Relaxed structures: HgSiSb2

Hydrostatic pressure was applied to HgSiSb2. The atoms and the lattice relaxed at each pressure.

HgSiSb2 (R3m), at 1.5 GPa, relaxed in PBE (VASP):
{"group": "R3m", "cell": {"a": 4.457, "c": 21.756}, "sites": [["Hg", "3a", 0, 0, 0.8722], ["Sb", "3a", 0, 0, 0.0023], ["Sb", "3a", 0, 0, 0.4966], ["Si", "3a", 0, 0, 0.379]]}

HgSiSb2 (R3m), at 3 GPa, relaxed in PBE (VASP):
{"group": "R3m", "cell": {"a": 4.411, "c": 21.571}, "sites": [["Hg", "3a", 0, 0, 0.8727], ["Sb", "3a", 0, 0, 0.0022], ["Sb", "3a", 0, 0, 0.4964], ["Si", "3a", 0, 0, 0.3787]]}

HgSiSb2 (R3m), at 4.5 GPa, relaxed in PBE (VASP):
{"group": "R3m", "cell": {"a": 4.37, "c": 21.423}, "sites": [["Hg", "3a", 0, 0, 0.1267], ["Sb", "3a", 0, 0, 0.5039], ["Sb", "3a", 0, 0, 0.9978], ["Si", "3a", 0, 0, 0.6216]]}
